Crystal record: KNa7O4 (Imm2)

This crystal was derived from Li2O (P42/mnm) by replacing Li by K, then replacing 87.5% of the K by Na in an ordered pattern.

How was it computed?
The geometry is from HSE06 (VASP, 520 eV cutoff) under symmetry constraints. Values from r2SCAN (VASP) and the machine-learned potential SevenNet-0+D3(BJ) follow a separate relaxation.

Computing times, on virtual CPUs of a shared AMD EPYC server
Method | k-points | One run
HSE06 (VASP) | 3×3×3 | 7.9 min on 16 CPUs
r2SCAN (VASP) | 4×4×4 | 3.8 min on 1 CPU
r2SCAN+rVV10 (VASP) | 4×4×4 | 7 min on 1 CPU
DD-RSH-CAM (VASP) | 2×2×2 | 3.9 min on 4 CPUs
G0W0@r2SCAN (VASP) | 3×3×3 | 20 min on 16 CPUs
evGW@r2SCAN (VASP) | 2×2×2 | 9 min on 16 CPUs
SevenNet-0+D3(BJ) | n/a | under 1 s on 1 CPU
One run is the wall time to compute the 12-atom cell from scratch, at fixed geometry with those k-points, plus any analysis of its bands, orbitals and charges, which differs between methods. One run of DD-RSH-CAM (VASP) leaves out the run for its permittivity. Semilocal runs correct the energies, forces and stresses of HSE06 (VASP) for a coarse k-mesh, and a single run's time leaves them out.

The HSE06 k-mesh is coarse, which can put its gap about 0.05 eV off.

Where are the atoms?
The crystal is orthorhombic, Imm2 (No. 44), with a = 7.315 Å, b = 7.399 Å, c = 7.754 Å. Its sites are Na 2a (0, 0, 0.315), 2b (0, 1/2, 0.301), 2b (1/2, 0, 0.179), 8e (0.190, 0.247, 0.006); K 2a (0, 0, 0.697); O 2a (0, 0, 0.026), 2b (1/2, 0, 0.492), 4d (0, 0.261, 0.483).

What is known of its stability?
At 0 K, SevenNet-0+D3(BJ) finds it unstable, with imaginary vibration at the zone centre (down to 61i cm⁻¹). Its HSE06 energy of mixing from K2O and Na2O in the P42/mnm structure is +17 meV/atom.

What does the calculation predict?
Property | HSE06 | r2SCAN | SevenNet-0+D3(BJ)
Band gap (eV) | 2.33 | 1.47 | n/a
Formation energy (eV/atom) | −1.131 | −1.293 | −1.252
Volume per atom (Å³) | 17.49 | 17.31 | 17.09
Harmonic-mean electron mass (m_e) | n/a | 0.357 | n/a

In HSE06 the gap is nearly direct in this ordered cell; the conduction edge is mainly Na s. evGW@r2SCAN tends to overestimate gaps. The self-consistent evGW@r2SCAN in the program VASP gives a band gap of 3.10 eV. The hybrid DD-RSH-CAM in the program VASP disagrees on the band gap, giving 3.63 eV.